TiZrSeTe3 (P3m1)

TiZrSeTe3 was built from TiMoSeTe3 (P3m1; itself made from MoTe2 by substitution) by replacing Mo by Zr.

How was it computed?
r2SCAN+rVV10: meta-GGA DFT (our DFT code), gave the structure
rVV10: plane-wave DFT (our DFT code), relaxed for itself
LDA: plane-wave DFT (GPAW), relaxed for itself

Computing times, on virtual CPUs of a shared AMD EPYC server
Method | k-points | One run
r2SCAN+rVV10 (our DFT code) | 11×11×3 | 77 s on 1 CPU
rVV10 (our DFT code) | 11×11×3 | 49 s on 1 CPU
LDA (GPAW) | 11×11×3 | not given
r2SCAN (our DFT code) | 11×11×3 | 34 s on 1 CPU
MS1 (VASP) | 11×11×3 | not given
One run is the wall time to compute the 6-atom cell from scratch, at fixed geometry with those k-points, plus any analysis of its bands, orbitals and charges, which differs between methods.

Where are the atoms?
The crystal is trigonal (P3m1). Its primitive cell in POSCAR format:
TiZrSeTe3
1.0
3.7851 0 0
-1.8926 3.278 0
0 0 13.7074
Ti Se Zr Te
1 1 1 3
Direct
0.3333 0.6667 0.255
0.3333 0.6667 0.6213
0.6667 0.3333 0.7358
0.6667 0.3333 0.1275
0.6667 0.3333 0.3826
0.3333 0.6667 0.8779

Zr has 3 Se at 2.69 and 3 Te at 2.93 Å; Ti has 6 Te at 2.80 Å.

What is known of its stability?
At 0 K, r2SCAN+rVV10 finds no imaginary vibration at the zone centre.

What does the calculation predict?
Property | r2SCAN+rVV10 | rVV10 | LDA
Formation energy (eV/atom) | −0.950 | −0.744 | −0.802
Volume per atom (Å³) | 28.35 | 28.85 | 25.58
Bulk modulus (GPa) | n/a | 34 | n/a
Shear modulus (GPa) | n/a | 13 | n/a
Highest TO phonon at Γ (cm⁻¹) | 269 | 245 | n/a

It has no band gap in r2SCAN+rVV10.